Hexagonal Mn6ZnSn6 from first principles

The starting structure is that of MgFe6Ge6 (P6/mmm), with Fe replaced by Mn, Ge replaced by Sn, and Mg replaced by Zn.

VASP relaxed the atoms and the lattice in PBE, with PBE PAW potentials (Mn_pv, Zn, Sn_d), a 520 eV cutoff, Gaussian smearing of 0.1 eV and 6×6×3 k-points along the computed cell's own vectors. The spins are collinear and spin–orbit coupling is left out, so no moment has an orbital part. An atom's moment is the part within a sphere round it, so the atoms' moments needn't add up to the cell's. In a test, such moments on V to Ni lay typically 0.2 to 0.4 μB from measured ordered moments. In a test, a search of spin orders like the one below ended with antiparallel spins for three in four known antiferromagnets, and with parallel ones for seven in eight ferromagnets.

Computing times, on virtual CPUs of a shared server
Method | k-points | Work | Runs | Total CPU time
PBE (VASP) | 6×6×3 | 1 cell of 13 atoms, relaxed | 6 | 4.4 h
A total includes any relaxation, mostly from another method's geometry, and further runs for band edges, spin states, other properties or references, whose cells and meshes can differ.

A machine-learned potential finds that the relaxed structure, once disturbed, distorts and gains about 12 meV per atom or more. The PBE formation energy is against the pure elements, each relaxed by the same method, and has no fitted corrections. In a test on known compounds, such values lay typically 0.05 eV per atom from measured enthalpies, and over 0.18 in one case of ten.

Property | Method and value
Net spin moment of the 13-atom cell | PBE gives 14.76 μB
Formation energy | PBE gives 0.067 eV/atom
Volume | PBE gives 17.90 Å³ per atom

In PBE the state given has parallel spins, and no gap or one of under 0.1 eV. Its spins started with sizes of 4 μB on Mn. The crystal was first relaxed from a start with parallel spins, and two other patterns of signs were then tried at that geometry. The first state is the one given. The nearest other had antiparallel spins that cancel, and lay 14 meV per atom of Mn above it. An order that wasn't tried may lie lower. The relaxation kept the symmetry of the atoms and their starting spins. Any distortions of under 0.02 Å were then averaged out.

As the formation energy is positive, the crystal is unstable against its elements in this method.

The crystal is hexagonal, P6/mmm (No. 191), with a = 5.452 Å, c = 9.038 Å. These and the sites are of the conventional cell, and the computed one has 13 atoms.

Element | Site | Position | Spin moment in PBE (μB)
Mn | 6i | 0, 1/2, 0.2502 | 2.52
Zn | 1a | 0, 0, 0 | 0.03
Sn | 2e | 0, 0, 0.3036 | −0.12
Sn | 2c | 1/3, 2/3, 0 | −0.12
Sn | 2d | 1/3, 2/3, 1/2 | −0.12